Crystal record: Nb4Ru4CN3 (P-1)

This crystal was derived from NbCrN (P4/nmm) by replacing Cr by Ru, then replacing 25% of the N by C in an ordered pattern, then rearranging the C and N atoms into a pattern of space group P-1.

Structure relaxed by r2SCAN in our DFT code. Also run on that structure: the hybrid HSE06 (our DFT code). Relaxed separately: PBEsol (our DFT code).

Computing times, on virtual CPUs of a shared AMD EPYC server
Method | k-points | One run
r2SCAN (our DFT code) | 5×5×5 | 3 min on 2 CPUs
r2SCAN (VASP) | 5×5×5 | not given
PBEsol (our DFT code) | 5×5×5 | 98 s on 2 CPUs
rMS-RPBEl (VASP) | 5×5×5 | not given
r2SCAN+rVV10 (our DFT code) | 5×5×5 | 1.7 min on 2 CPUs
HSE06 (our DFT code) | 5×5×5 | 4.5 min on 12 CPUs
HSEsol (our DFT code) | 5×5×5 | 3 min on 12 CPUs
One run is the wall time to compute the 24-atom cell from scratch, at fixed geometry with those k-points, plus any analysis of its bands, orbitals and charges, which differs between methods.

The formation energy's elemental references include diamond-cubic C. HSE06 tends to make a metal's bands too wide and its moments too large, so a GGA is often nearer to measurement. The density of states is a broadened average over interpolated bands, and can be 20% or more from the value at the Fermi level itself. The k-mesh alone can make changes of about 3% in the density of states, so its trend here is hardly resolved.

data_Nb4Ru4CN3
_symmetry_space_group_name_H-M 'P-1'
_symmetry_Int_Tables_number 2
_cell_length_a 6.078
_cell_length_b 6.078
_cell_length_c 8.387
_cell_angle_alpha 89.94
_cell_angle_beta 68.85
_cell_angle_gamma 89.98
loop_
_atom_site_label
_atom_site_fract_x
_atom_site_fract_y
_atom_site_fract_z
C1 0.5606 0.6245 0.131
N1 0.062 0.1251 0.1236
N2 0.5631 0.1253 0.1273
N3 0.0617 0.6245 0.1245
Ru1 0.42 0.6312 0.3936
Ru2 0.9405 0.1193 0.3866
Ru3 0.4229 0.1168 0.3901
Ru4 0.0576 0.3701 0.6114
Nb1 0.2997 0.3783 0.157
Nb2 0.2087 0.1292 0.8373
Nb3 0.2983 0.8713 0.1588
Nb4 0.7883 0.3789 0.1686

At 0 K, the machine-learned potential PET-MAD-S 1.6 finds no imaginary vibration at the zone centre.

Method | Formation energy (eV/atom) | Volume per atom (Å³) | Density of states within 0.4 eV of E_F (states/eV per atom)
r2SCAN | −0.621 | 12.04 | 0.57
HSE06 | n/a | n/a | 0.33
PBEsol | −0.607 | 11.82 | 0.65

It has no band gap in r2SCAN, and the states at the Fermi level are mainly Ru d. It has none in HSE06 or HSEsol either.